Relaxed structures from a DFT study of interstitial Zn in InP (F-43m)

They can include metastable forms and reference structures, such as a clean host or a free molecule. Learned potentials proposed many of the starting structures, and made any amorphous part.

A periodic cell (In27P27Zn, charge +2), relaxed in r2SCAN+rVV10:
55
Lattice="-8.8286 0 8.8286 0 8.8286 8.8286 -8.8286 8.8286 0" pbc="T T T"
In -0.031 0.05 0.031
In -2.914 2.92 0.035
In -5.891 5.892 0.127
In -2.91 0.044 2.911
In -0.032 2.919 2.915
In -8.825 5.894 2.95
In -5.886 2.952 2.953
In -2.961 5.871 2.965
In -5.89 8.809 2.956
P -4.418 4.399 4.424
P -7.35 7.34 4.418
P -10.293 10.296 4.441
In -5.88 0.128 5.879
In -8.814 2.947 5.891
In -2.948 2.95 5.89
In -11.638 5.882 5.89
In -5.884 5.878 5.884
In -0.127 5.888 5.894
In -8.811 8.81 5.877
In -2.952 8.808 5.892
In -5.883 11.638 5.886
P -7.348 4.405 7.353
P -4.415 7.34 7.352
P -10.274 7.372 7.384
P -13.214 10.306 7.384
P -7.375 10.271 7.38
P -10.314 13.216 7.386
In -5.886 2.946 8.817
In -8.808 5.874 8.814
In -2.948 5.893 8.825
In -11.758 8.829 8.839
In -5.876 8.807 8.812
In -8.829 11.761 8.835
P -10.298 4.439 10.302
P -13.214 7.37 10.323
P -7.378 7.372 10.281
P -16.16 10.297 10.309
P -10.299 10.299 10.301
P -4.44 10.296 10.296
P -13.219 13.214 10.281
P -7.378 13.22 10.319
P -10.298 16.175 10.3
In -5.885 5.88 11.644
In -8.838 8.83 11.76
In -11.767 11.764 11.769
P -10.317 7.37 13.217
P -13.218 10.269 13.223
P -7.381 10.308 13.217
P -10.277 13.213 13.223
P -16.149 13.266 13.285
P -13.26 16.142 13.269
Zn -14.715 14.751 14.716
P -10.307 10.3 16.163
P -13.28 13.269 16.151
P -16.16 16.159 16.162

A periodic cell (In27P27Zn), relaxed in r2SCAN+rVV10:
55
Lattice="-8.8286 0 8.8286 0 8.8286 8.8286 -8.8286 8.8286 0" pbc="T T T"
In -2.931 2.92 0.02
In -5.867 5.864 0.092
In -5.879 2.941 2.949
In -8.841 5.915 2.934
In -2.949 5.89 2.948
In -8.828 11.756 2.945
P -4.425 4.423 4.422
P -7.364 7.37 4.411
P -10.322 10.308 4.4
In -5.892 0.053 5.89
In -8.829 2.942 5.896
In -2.952 2.945 5.877
In -11.682 5.867 5.908
In -5.894 5.908 5.884
In -0.088 5.872 5.874
In -8.843 8.855 5.861
In -5.883 11.676 5.893
P -7.357 4.423 7.353
P -10.281 7.385 7.365
P -4.417 7.367 7.358
P -13.236 10.309 7.369
P -7.379 10.277 7.378
P -10.33 13.229 7.377
In -5.897 2.947 8.825
In -8.832 5.891 8.824
In -2.94 5.914 8.834
In -11.771 8.835 8.833
In -5.867 8.85 8.842
In -8.831 11.782 8.832
In -8.815 17.615 8.827
P -10.299 4.434 10.306
P -13.238 7.381 10.322
P -7.368 7.377 10.284
P -16.202 10.304 10.28
P -10.301 10.303 10.301
P -4.403 10.294 10.328
P -13.226 13.231 10.277
P -7.377 13.229 10.332
P -10.305 16.209 10.299
In -5.9 5.875 11.691
In -8.835 8.833 11.77
In -14.741 8.853 11.759
In -11.771 11.782 11.771
In -11.771 17.616 11.792
P -10.321 7.379 13.239
P -13.225 10.278 13.225
P -7.37 10.306 13.236
P -10.273 13.231 13.226
P -16.172 13.238 13.26
P -13.274 16.122 13.284
In -11.763 8.852 14.74
Zn -14.72 14.726 14.714
P -10.278 10.297 16.205
P -13.242 13.226 16.189
P -16.15 16.118 16.158

A periodic cell (In27P27Zn, charge +1, atomic moments summing to 0.6 μB), relaxed in r2SCAN+rVV10:
55
Lattice="-8.8286 0 8.8286 0 8.8286 8.8286 -8.8286 8.8286 0" pbc="T T T"
In -2.926 2.921 0.018
In -8.839 8.83 0.017
In -5.88 5.883 0.109
In -0.012 2.92 2.931
In -8.828 5.899 2.942
In -11.755 8.829 2.932
In -5.899 8.826 2.946
In -5.875 2.947 2.95
In -2.949 5.876 2.952
P -4.415 4.411 4.421
P -7.354 7.349 4.417
P -10.304 10.297 4.418
In -5.885 0.094 5.886
In -8.823 2.945 5.894
In -2.944 2.946 5.879
In -11.658 5.883 5.89
In -5.886 5.884 5.886
In -0.106 5.883 5.883
In -8.826 8.827 5.87
In -2.945 8.826 5.9
In -5.883 11.659 5.888
P -7.353 4.411 7.355
P -4.413 7.347 7.356
P -10.276 7.376 7.378
P -13.224 10.313 7.375
P -7.373 10.271 7.376
P -10.316 13.22 7.379
In -5.893 2.947 8.825
In -8.82 5.877 8.822
In -2.941 5.896 8.83
In -11.767 8.833 8.833
In -5.87 8.825 8.825
In -8.825 11.769 8.832
P -10.297 4.427 10.303
P -13.222 7.374 10.323
P -7.374 7.375 10.281
P -16.179 10.296 10.297
P -10.298 10.3 10.297
P -4.42 10.295 10.307
P -13.222 13.221 10.283
P -7.372 13.222 10.323
P -10.299 16.185 10.3
In -5.889 5.883 11.668
In -8.834 8.834 11.765
In -11.766 11.767 11.768
P -10.319 7.375 13.225
P -13.222 10.274 13.225
P -7.373 10.31 13.225
P -10.277 13.22 13.224
P -16.164 13.253 13.266
P -13.267 16.144 13.274
Zn -14.714 14.73 14.715
P -10.293 10.295 16.182
P -13.256 13.252 16.17
P -16.156 16.144 16.161

A periodic cell (In64P64Zn, charge +2), relaxed in r2SCAN+rVV10:
129
Lattice="-11.7714 0 11.7714 0 11.7714 11.7714 -11.7714 11.7714 0" pbc="T T T"
In -0.036 0.04 0.036
In -2.945 2.943 0.007
In -5.852 5.855 0.033
In -8.829 8.829 0.145
In -2.942 0.006 2.944
In -5.879 2.944 2.941
In -0.006 2.943 2.945
In -2.942 5.876 2.943
In -8.824 5.88 2.966
In -11.777 8.833 2.967
In -5.879 8.824 2.967
In -8.831 11.777 2.968
P -4.416 4.414 4.417
P -7.357 7.358 4.422
P -10.296 10.297 4.422
P -13.239 13.239 4.418
In -5.849 0.039 5.849
In -2.94 2.943 5.88
In -8.825 2.968 5.878
In -11.767 5.89 5.889
In -5.887 5.886 5.889
In -0.033 5.855 5.852
In -14.69 8.833 5.88
In -8.827 8.827 5.895
In -2.967 8.824 5.88
In -11.768 11.767 5.889
In -5.889 11.767 5.89
In -8.832 14.69 5.881
P -7.359 4.419 7.359
P -10.299 7.355 7.357
P -4.42 7.358 7.359
P -13.234 10.296 7.36
P -7.356 10.299 7.357
P -16.184 13.242 7.373
P -10.297 13.234 7.36
P -13.24 16.187 7.372
In -8.827 0.15 8.828
In -11.778 2.967 8.831
In -5.878 2.967 8.826
In -14.69 5.879 8.832
In -8.828 5.894 8.828
In -2.966 5.879 8.825
In -17.511 8.827 8.828
In -11.761 8.826 8.829
In -5.894 8.827 8.828
In -0.145 8.829 8.829
In -14.688 11.776 8.825
In -8.828 11.761 8.829
In -2.967 11.777 8.832
In -11.775 14.69 8.825
In -5.88 14.69 8.833
In -8.827 17.517 8.828
P -10.296 4.418 10.297
P -13.235 7.356 10.299
P -7.356 7.356 10.3
P -16.155 10.322 10.323
P -10.299 10.298 10.3
P -4.42 10.296 10.297
P -13.242 13.243 10.309
P -7.358 13.234 10.298
P -19.103 13.273 10.325
P -16.183 16.185 10.31
P -10.321 16.156 10.322
P -13.272 19.104 10.324
In -8.831 2.967 11.778
In -11.768 5.885 11.769
In -5.888 5.891 11.768
In -14.689 8.824 11.777
In -8.828 8.827 11.762
In -2.966 8.833 11.777
In -17.646 11.779 11.78
In -11.766 11.767 11.767
In -5.887 11.767 11.769
In -14.712 14.714 11.775
In -8.823 14.69 11.776
In -11.778 17.648 11.779
P -13.239 4.414 13.24
P -16.185 7.371 13.243
P -10.297 7.356 13.235
P -13.242 10.308 13.243
P -7.359 10.296 13.236
P -22.055 13.243 13.244
P -16.182 13.245 13.245
P -10.308 13.243 13.243
P -4.416 13.238 13.241
P -19.117 16.184 13.244
P -13.244 16.184 13.245
P -7.372 16.187 13.241
P -16.184 19.12 13.244
P -13.241 22.057 13.242
P -19.104 10.323 13.273
P -10.324 19.105 13.273
In -8.832 5.878 14.69
In -11.776 8.824 14.689
In -5.88 8.832 14.69
In -14.713 11.774 14.713
In -8.824 11.776 14.689
In -17.653 14.714 14.715
In -11.774 14.714 14.713
In -14.713 17.654 14.714
P -13.243 7.371 16.185
P -16.184 10.309 16.185
P -10.322 10.322 16.156
P -19.119 13.243 16.186
P -13.245 13.245 16.183
P -7.372 13.243 16.184
P -22.056 16.186 16.188
P -16.183 16.184 16.183
P -10.309 16.186 16.184
P -19.103 19.104 16.156
P -13.243 19.12 16.185
P -16.186 22.056 16.187
In -8.827 8.827 17.512
In -11.78 11.779 17.647
In -17.649 17.647 17.649
In -14.714 14.714 17.653
P -13.272 10.323 19.105
P -16.185 13.244 19.119
P -10.324 13.273 19.103
P -19.105 16.156 19.106
P -13.243 16.185 19.118
P -16.155 19.104 19.104
P -22.037 19.162 19.162
P -19.158 22.04 19.159
Zn -20.6 20.624 20.6
P -19.161 19.163 22.038
P -22.04 22.041 22.041
P -13.244 13.243 22.056
P -16.187 16.187 22.057

A periodic cell (In64P64Zn), relaxed in r2SCAN+rVV10:
129
Lattice="-11.7714 0 11.7714 0 11.7714 11.7714 -11.7714 11.7714 0" pbc="T T T"
In -0.011 0.013 0.01
In -2.942 2.939 0.003
In -5.865 5.866 0.022
In -8.825 8.819 0.096
In -5.884 2.939 2.945
In -0.002 2.939 2.942
In -2.943 5.879 2.944
In -8.821 5.869 2.956
In -11.782 8.83 2.954
In -5.873 8.816 2.955
In -8.834 11.777 2.953
P -4.415 4.41 4.415
P -7.358 7.354 4.418
P -10.301 10.297 4.417
P -13.246 13.242 4.412
In -5.876 0.015 5.874
In -2.944 2.94 5.885
In -8.823 2.951 5.875
In -11.769 5.882 5.889
In -5.885 5.881 5.884
In -0.02 5.869 5.867
In -14.704 8.831 5.876
In -8.829 8.826 5.887
In -2.955 8.817 5.875
In -11.775 11.772 5.883
In -5.887 11.765 5.887
In -8.836 14.7 5.874
P -7.358 4.414 7.357
P -10.3 7.355 7.357
P -4.418 7.354 7.358
P -13.24 10.297 7.356
P -7.359 10.297 7.358
P -16.181 13.245 7.359
P -10.301 13.237 7.356
P -13.25 16.177 7.357
In -8.828 0.098 8.829
In -11.782 2.951 8.835
In -5.876 2.951 8.823
In -14.703 5.87 8.836
In -8.829 5.885 8.828
In -2.956 5.87 8.822
In -17.562 8.82 8.832
In -11.77 8.827 8.828
In -5.889 8.826 8.828
In -0.097 8.82 8.828
In -14.704 11.777 8.823
In -8.829 11.768 8.829
In -2.954 11.777 8.835
In -11.783 14.7 8.822
In -5.874 14.7 8.837
In -8.828 17.562 8.831
P -10.3 4.414 10.3
P -13.239 7.354 10.299
P -7.359 7.355 10.299
P -16.159 10.311 10.318
P -10.3 10.297 10.299
P -4.418 10.297 10.301
P -13.243 13.238 10.304
P -7.357 13.237 10.301
P -19.11 13.267 10.319
P -16.188 16.182 10.305
P -10.317 16.156 10.318
P -13.27 19.105 10.318
In -8.835 2.951 11.782
In -11.773 5.882 11.773
In -5.889 5.884 11.768
In -14.703 8.816 11.784
In -8.829 8.826 11.769
In -2.954 8.83 11.782
In -17.653 11.769 11.776
In -11.771 11.765 11.771
In -5.884 11.771 11.774
In -14.716 14.709 11.772
In -8.821 14.7 11.784
In -11.776 17.646 11.777
P -13.243 4.411 13.243
P -10.3 7.354 13.239
P -13.242 10.299 13.243
P -7.357 10.297 13.24
P -22.07 13.245 13.248
P -16.183 13.239 13.245
P -10.304 13.238 13.243
P -4.413 13.241 13.245
P -19.124 16.182 13.242
P -13.246 16.176 13.246
P -16.187 19.12 13.242
P -13.247 22.066 13.247
P -16.176 7.352 13.252
P -19.111 10.311 13.27
P -7.356 16.175 13.251
P -10.317 19.105 13.27
In -8.836 5.87 14.703
In -11.783 8.817 14.703
In -5.876 8.831 14.704
In -14.714 11.766 14.715
In -8.823 11.777 14.704
In -2.943 11.769 14.714
In -17.657 14.709 14.713
In -11.772 14.708 14.716
In -14.715 17.651 14.714
P -13.252 7.353 16.177
P -16.186 10.299 16.187
P -10.317 10.312 16.159
P -19.124 13.238 16.186
P -13.245 13.238 16.184
P -7.36 13.246 16.18
P -22.073 16.177 16.179
P -16.183 16.177 16.183
P -10.305 16.182 16.187
P -19.111 19.105 16.159
P -13.242 19.119 16.187
P -16.183 22.067 16.182
In -8.83 8.821 17.561
In -11.775 11.768 17.654
In -14.713 14.708 17.657
In -17.652 17.646 17.653
P -13.27 10.311 19.112
P -16.186 13.238 19.125
P -10.318 13.267 19.11
P -19.112 16.156 19.112
P -13.242 16.182 19.124
P -22.065 19.13 19.135
P -16.159 19.106 19.112
P -19.139 22.058 19.139
Zn -20.6 20.606 20.598
P -13.249 13.245 22.069
P -16.178 16.176 22.073
P -19.133 19.128 22.068
P -22.059 22.056 22.06

A periodic cell (In64P64Zn, charge +1, atomic moments summing to 0.6 μB), relaxed in r2SCAN+rVV10:
129
Lattice="-11.7714 0 11.7714 0 11.7714 11.7714 -11.7714 11.7714 0" pbc="T T T"
In -0.02 0.018 0.021
In -2.941 2.942 0.005
In -5.865 5.864 0.021
In -8.826 8.824 0.118
In -2.943 0.004 2.943
In -5.882 2.941 2.945
In -0.004 2.942 2.942
In -2.942 5.883 2.944
In -8.82 5.875 2.961
In -11.779 8.834 2.961
In -5.875 8.822 2.959
In -8.834 11.78 2.959
P -4.414 4.415 4.415
P -7.357 7.358 4.419
P -10.298 10.299 4.42
P -13.242 13.242 4.416
In -5.865 0.018 5.866
In -2.944 2.942 5.882
In -8.821 2.958 5.877
In -11.767 5.888 5.89
In -5.884 5.885 5.885
In -0.02 5.864 5.866
In -14.696 8.834 5.878
In -8.828 8.829 5.891
In -2.959 8.822 5.876
In -11.771 11.772 5.886
In -5.888 11.768 5.889
In -8.834 14.697 5.876
P -7.358 4.419 7.358
P -10.299 7.358 7.358
P -4.419 7.358 7.358
P -13.238 10.299 7.359
P -7.358 10.3 7.359
P -16.183 13.244 7.364
P -10.299 13.239 7.358
P -13.246 16.181 7.363
In -8.828 0.119 8.829
In -11.78 2.958 8.836
In -5.877 2.959 8.822
In -14.696 5.875 8.836
In -8.828 5.891 8.829
In -2.96 5.875 8.822
In -17.539 8.824 8.831
In -11.767 8.829 8.829
In -5.89 8.829 8.829
In -0.118 8.824 8.827
In -14.698 11.78 8.824
In -8.828 11.768 8.829
In -2.958 11.78 8.835
In -11.781 14.697 8.824
In -5.875 14.697 8.835
In -8.828 17.541 8.83
P -10.299 4.419 10.3
P -13.238 7.358 10.3
P -7.358 7.358 10.3
P -16.157 10.318 10.32
P -10.299 10.3 10.299
P -4.419 10.299 10.3
P -13.242 13.242 10.308
P -7.357 13.238 10.3
P -19.108 13.271 10.321
P -16.186 16.184 10.307
P -10.318 16.156 10.32
P -13.273 19.107 10.321
In -8.836 2.959 11.78
In -11.772 5.885 11.773
In -5.89 5.888 11.768
In -14.698 8.822 11.782
In -8.829 8.829 11.767
In -2.96 8.834 11.781
In -17.651 11.775 11.777
In -11.768 11.767 11.769
In -5.885 11.772 11.772
In -14.713 14.714 11.773
In -8.822 14.697 11.782
In -11.775 17.652 11.776
P -13.243 4.415 13.243
P -16.182 7.362 13.246
P -10.3 7.358 13.239
P -13.243 10.306 13.244
P -7.358 10.299 13.238
P -22.065 13.244 13.246
P -16.184 13.245 13.245
P -10.306 13.241 13.244
P -4.414 13.242 13.243
P -19.122 16.184 13.243
P -13.244 16.184 13.245
P -7.361 16.181 13.247
P -16.186 19.121 13.243
P -13.246 22.064 13.247
P -19.108 10.318 13.272
P -10.319 19.107 13.274
In -8.836 5.876 14.697
In -11.781 8.822 14.699
In -5.877 8.834 14.697
In -14.714 11.773 14.714
In -8.822 11.78 14.699
In -17.656 14.715 14.715
In -11.772 14.714 14.714
In -14.714 17.656 14.715
P -13.245 7.362 16.184
P -16.185 10.306 16.186
P -10.32 10.318 16.158
P -19.121 13.242 16.186
P -13.245 13.245 16.184
P -7.363 13.243 16.184
P -22.066 16.181 16.183
P -16.184 16.184 16.184
P -10.306 16.184 16.187
P -19.108 19.106 16.156
P -13.242 19.12 16.187
P -16.182 22.064 16.183
In -8.83 8.824 17.539
In -11.777 11.776 17.651
In -14.714 14.715 17.656
In -17.653 17.652 17.653
P -13.271 10.318 19.109
P -16.185 13.242 19.122
P -10.32 13.27 19.109
P -19.109 16.156 19.11
P -13.242 16.184 19.123
P -22.054 19.143 19.146
P -16.155 19.107 19.109
P -19.147 22.048 19.149
Zn -20.601 20.615 20.599
P -13.245 13.244 22.066
P -16.182 16.181 22.067
P -19.145 19.142 22.055
P -22.051 22.048 22.052

A periodic cell (In27P27Zn, charge +2), relaxed in HSE06:
55
Lattice="-8.8286 0 8.8286 0 8.8286 8.8286 -8.8286 8.8286 0" pbc="T T T"
In -0.038 0.047 0.039
In -2.907 2.911 0.038
In -5.888 5.888 0.133
In -2.906 0.046 2.905
In -0.035 2.911 2.908
In -5.884 2.955 2.955
In -8.82 5.89 2.953
In -2.958 5.877 2.96
In -5.89 8.812 2.957
P -4.415 4.406 4.421
P -7.35 7.342 4.42
P -10.294 10.295 4.441
In -5.883 0.133 5.884
In -8.815 2.952 5.886
In -2.951 2.952 5.888
In -11.635 5.884 5.885
In -5.884 5.878 5.887
In -0.13 5.886 5.889
In -8.812 8.811 5.881
In -2.955 8.812 5.892
In -5.884 11.635 5.887
P -7.351 4.405 7.355
P -4.414 7.341 7.354
P -10.277 7.369 7.381
P -13.216 10.307 7.382
P -7.372 10.272 7.378
P -10.314 13.218 7.38
In -5.883 2.951 8.818
In -8.81 5.876 8.814
In -2.951 5.888 8.822
In -11.759 8.83 8.839
In -5.878 8.809 8.814
In -8.829 11.764 8.833
P -10.298 4.436 10.302
P -13.219 7.37 10.321
P -7.376 7.37 10.282
P -16.158 10.297 10.305
P -10.297 10.299 10.301
P -4.44 10.296 10.298
P -13.22 13.217 10.285
P -7.375 13.219 10.319
P -10.299 16.165 10.303
In -5.883 5.884 11.641
In -8.837 8.831 11.761
In -11.767 11.764 11.769
P -10.317 7.371 13.223
P -13.222 10.273 13.226
P -7.379 10.309 13.219
P -10.28 13.217 13.223
P -16.151 13.261 13.278
P -13.261 16.15 13.268
Zn -14.713 14.744 14.715
P -10.302 10.297 16.162
P -13.272 13.264 16.155
P -16.162 16.155 16.166

A periodic cell (In27P27Zn), relaxed in HSE06:
55
Lattice="-8.8286 0 8.8286 0 8.8286 8.8286 -8.8286 8.8286 0" pbc="T T T"
In -2.923 2.911 0.025
In -5.872 5.868 0.088
In -5.88 2.942 2.948
In -8.84 5.913 2.934
In -2.948 5.889 2.947
In -8.838 11.746 2.937
P -4.423 4.423 4.421
P -7.364 7.37 4.412
P -10.317 10.306 4.406
In -5.889 0.055 5.889
In -8.829 2.944 5.897
In -2.95 2.946 5.878
In -11.686 5.87 5.901
In -5.892 5.909 5.884
In -0.086 5.875 5.878
In -8.843 8.851 5.867
In -5.883 11.68 5.891
P -7.355 4.424 7.353
P -10.286 7.377 7.366
P -4.416 7.367 7.361
P -13.238 10.31 7.366
P -7.375 10.28 7.374
P -10.326 13.23 7.376
In -5.898 2.947 8.826
In -8.83 5.89 8.828
In -2.939 5.912 8.837
In -11.774 8.836 8.83
In -5.871 8.847 8.841
In -8.833 11.779 8.832
In -8.829 17.631 8.841
P -10.299 4.434 10.306
P -13.237 7.375 10.318
P -7.366 7.373 10.289
P -16.196 10.305 10.286
P -10.302 10.3 10.303
P -4.409 10.296 10.322
P -13.23 13.232 10.279
P -7.375 13.23 10.327
P -10.304 16.207 10.301
In -5.898 5.875 11.693
In -14.736 8.85 11.76
In -8.832 8.835 11.772
In -11.773 11.781 11.771
In -11.761 17.631 11.779
P -10.316 7.374 13.239
P -13.228 10.28 13.228
P -7.367 10.307 13.24
P -10.276 13.23 13.228
P -16.182 13.231 13.252
P -13.269 16.133 13.276
In -11.764 8.847 14.735
Zn -14.721 14.727 14.713
P -10.284 10.297 16.197
P -13.233 13.22 16.197
P -16.157 16.132 16.164

A periodic cell (In27P27Zn, charge +1, net moment 1 μB), relaxed in HSE06:
55
Lattice="-8.8286 0 8.8286 0 8.8286 8.8286 -8.8286 8.8286 0" pbc="T T T"
In -0.022 0.012 0.028
In -2.924 2.919 0.021
In -5.883 5.884 0.107
In -2.913 0.012 2.923
In -5.877 2.943 2.949
In -0.013 2.918 2.93
In -8.826 5.894 2.946
In -5.896 8.826 2.948
In -2.949 5.879 2.951
P -4.414 4.408 4.42
P -7.355 7.349 4.418
P -10.298 10.295 4.423
In -5.885 0.09 5.887
In -8.821 2.941 5.895
In -2.945 2.942 5.881
In -11.663 5.883 5.888
In -5.885 5.885 5.887
In -0.104 5.886 5.887
In -8.823 8.826 5.877
In -2.946 8.825 5.898
In -5.883 11.664 5.887
P -7.352 4.409 7.358
P -4.413 7.348 7.359
P -10.279 7.369 7.375
P -13.224 10.303 7.375
P -7.369 10.277 7.375
P -10.315 13.22 7.375
In -5.891 2.942 8.823
In -8.821 5.878 8.824
In -2.943 5.893 8.829
In -11.763 8.832 8.835
In -5.874 8.824 8.827
In -8.828 11.769 8.831
P -10.296 4.425 10.304
P -13.225 7.371 10.32
P -7.37 7.368 10.285
P -16.178 10.295 10.302
P -10.298 10.299 10.302
P -4.419 10.293 10.304
P -13.227 13.22 10.284
P -7.37 13.22 10.321
P -10.297 16.181 10.302
In -5.884 5.884 11.671
In -8.833 8.832 11.765
In -11.768 11.77 11.77
P -10.316 7.371 13.228
P -13.224 10.277 13.229
P -7.372 10.304 13.228
P -10.278 13.218 13.23
P -16.167 13.25 13.263
P -13.255 16.156 13.263
Zn -14.717 14.746 14.711
P -10.298 10.294 16.182
P -13.253 13.247 16.175
P -16.168 16.155 16.174

A periodic cell (In27P27Zn, charge +2), relaxed in DD-RSH-CAM:
55
Lattice="-8.8286 0 8.8286 0 8.8286 8.8286 -8.8286 8.8286 0" pbc="T T T"
In -0.038 0.047 0.04
In -2.907 2.911 0.039
In -5.888 5.888 0.135
In -2.905 0.047 2.905
In -0.036 2.91 2.908
In -5.884 2.954 2.955
In -8.82 5.891 2.953
In -2.958 5.875 2.961
In -5.891 8.811 2.957
P -4.415 4.406 4.422
P -7.35 7.342 4.42
P -10.294 10.295 4.442
In -5.882 0.135 5.883
In -8.815 2.952 5.887
In -2.951 2.952 5.888
In -11.633 5.883 5.886
In -5.884 5.877 5.886
In -0.133 5.886 5.889
In -8.812 8.81 5.88
In -2.955 8.812 5.892
In -5.884 11.633 5.887
P -7.35 4.405 7.355
P -4.415 7.341 7.354
P -10.276 7.37 7.382
P -13.215 10.308 7.384
P -7.373 10.271 7.378
P -10.315 13.217 7.381
In -5.884 2.951 8.818
In -8.81 5.875 8.814
In -2.95 5.889 8.822
In -11.759 8.83 8.839
In -5.877 8.809 8.813
In -8.829 11.764 8.833
P -10.298 4.437 10.302
P -13.218 7.371 10.323
P -7.377 7.371 10.281
P -16.158 10.297 10.305
P -10.297 10.3 10.301
P -4.441 10.296 10.298
P -13.22 13.216 10.284
P -7.376 13.218 10.32
P -10.299 16.166 10.302
In -5.883 5.883 11.638
In -8.838 8.831 11.761
In -11.767 11.764 11.769
P -10.319 7.372 13.221
P -13.222 10.272 13.225
P -7.38 10.31 13.218
P -10.279 13.216 13.222
P -16.155 13.258 13.274
P -13.257 16.154 13.264
Zn -14.713 14.743 14.715
P -10.302 10.298 16.161
P -13.269 13.26 16.159
P -16.165 16.159 16.169

A periodic cell (In27P27Zn), relaxed in DD-RSH-CAM:
55
Lattice="-8.8286 0 8.8286 0 8.8286 8.8286 -8.8286 8.8286 0" pbc="T T T"
In -2.921 2.908 0.028
In -5.871 5.867 0.092
In -5.88 2.942 2.948
In -8.842 5.916 2.933
In -2.949 5.889 2.948
In -8.839 11.742 2.935
P -4.424 4.423 4.421
P -7.364 7.37 4.412
P -10.319 10.308 4.406
In -5.889 0.054 5.888
In -8.829 2.944 5.897
In -2.95 2.946 5.878
In -11.682 5.869 5.902
In -5.892 5.909 5.884
In -0.088 5.875 5.877
In -8.844 8.852 5.863
In -5.883 11.673 5.891
P -7.355 4.424 7.353
P -10.284 7.379 7.366
P -4.417 7.367 7.361
P -13.238 10.309 7.366
P -7.377 10.278 7.376
P -10.327 13.23 7.377
In -5.897 2.947 8.825
In -8.829 5.89 8.826
In -2.939 5.914 8.837
In -11.774 8.836 8.83
In -5.869 8.848 8.841
In -8.833 11.779 8.832
In -8.83 17.63 8.842
P -10.298 4.436 10.306
P -13.237 7.378 10.319
P -7.366 7.375 10.288
P -16.196 10.306 10.283
P -10.303 10.301 10.303
P -4.409 10.296 10.324
P -13.229 13.232 10.278
P -7.377 13.23 10.329
P -10.304 16.209 10.3
In -5.898 5.875 11.691
In -8.833 8.834 11.772
In -14.739 8.851 11.759
In -11.773 11.781 11.771
In -11.758 17.63 11.778
P -10.318 7.376 13.239
P -13.227 10.277 13.226
P -7.368 10.306 13.239
P -10.274 13.23 13.226
P -16.183 13.229 13.251
P -13.267 16.134 13.275
In -11.764 8.848 14.737
Zn -14.72 14.724 14.714
P -10.282 10.297 16.197
P -13.232 13.218 16.199
P -16.159 16.132 16.166

A periodic cell (In27P27Zn, charge +1, net moment 1 μB), relaxed in DD-RSH-CAM:
55
Lattice="-8.8286 0 8.8286 0 8.8286 8.8286 -8.8286 8.8286 0" pbc="T T T"
In -0.022 0.012 0.028
In -2.924 2.919 0.021
In -5.883 5.884 0.107
In -2.913 0.012 2.923
In -5.877 2.943 2.949
In -0.013 2.918 2.93
In -8.826 5.894 2.946
In -5.896 8.826 2.948
In -2.949 5.879 2.951
P -4.414 4.408 4.42
P -7.355 7.349 4.418
P -10.298 10.295 4.423
In -5.885 0.09 5.887
In -8.821 2.941 5.895
In -2.945 2.942 5.881
In -11.663 5.883 5.888
In -5.885 5.885 5.887
In -0.104 5.886 5.887
In -8.823 8.826 5.877
In -2.946 8.825 5.898
In -5.883 11.664 5.887
P -7.352 4.409 7.358
P -4.413 7.348 7.359
P -10.279 7.369 7.375
P -13.224 10.303 7.375
P -7.369 10.277 7.375
P -10.315 13.22 7.375
In -5.891 2.942 8.823
In -8.821 5.878 8.824
In -2.943 5.893 8.829
In -11.763 8.832 8.835
In -5.874 8.824 8.827
In -8.828 11.769 8.831
P -10.296 4.425 10.304
P -13.225 7.371 10.32
P -7.37 7.368 10.285
P -16.178 10.295 10.302
P -10.298 10.299 10.302
P -4.419 10.293 10.304
P -13.227 13.22 10.284
P -7.37 13.22 10.321
P -10.297 16.181 10.302
In -5.884 5.884 11.671
In -8.833 8.832 11.765
In -11.768 11.77 11.77
P -10.316 7.371 13.228
P -13.224 10.277 13.229
P -7.372 10.304 13.228
P -10.278 13.218 13.23
P -16.167 13.25 13.263
P -13.255 16.156 13.263
Zn -14.717 14.746 14.711
P -10.298 10.294 16.182
P -13.253 13.247 16.175
P -16.168 16.155 16.174
